Computed properties of Fe2NiSn (Ama2)

Fe2NiSn was modelled from Mn2NiSn (Ama2; itself made from Mn3Sn by substitution) by replacing Mn by Fe.

PBE: plane-wave DFT, gave the structure
PET-OMat-S: machine-learned potential, relaxed for itself

Computing times, on virtual CPUs of a shared Intel Xeon (Granite Rapids) server
Method | k-points | One run
PBE | 9×8×8 | 1.7 min on 8 CPUs
PET-OMat-S | n/a | under 1 s on 1 CPU
One run is the wall time to compute the 8-atom cell from scratch, at fixed geometry with those k-points, plus any analysis of its bands, orbitals and charges, which differs between methods.

The density of states is a broadened average over interpolated bands, and can be 20% or more from the value at the Fermi level itself. The spins were started parallel, and another order may lie lower.

The crystal is orthorhombic (Ama2). Its primitive cell in POSCAR format:
Fe2NiSn
1.0
4.2701 0 0
0 4.6474 2.7683
0 -4.6474 2.7683
Fe Ni Sn
4 2 2
Direct
0.25 0.8673 0.1511
0.25 0.31 0.1524
0.75 0.1511 0.8673
0.75 0.1524 0.31
0.25 0.8389 0.6686
0.75 0.6686 0.8389
0.75 0.6712 0.3405
0.25 0.3405 0.6712

Formation energy (eV/atom): PBE gives −0.001, PET-OMat-S gives −0.016
Spin moment per atom (μB): PBE gives 1.24
Volume per atom (Å³): PBE gives 13.73, PET-OMat-S gives 13.67
Bulk modulus (GPa): PET-OMat-S gives 115
Density of states at E_F (states/eV per atom): PBE gives 0.76

It has no band gap in PBE, and the states at the Fermi level are mainly Fe d and Ni d.

At 0 K, PET-OMat-S finds no imaginary vibration in a supercell of 64 atoms.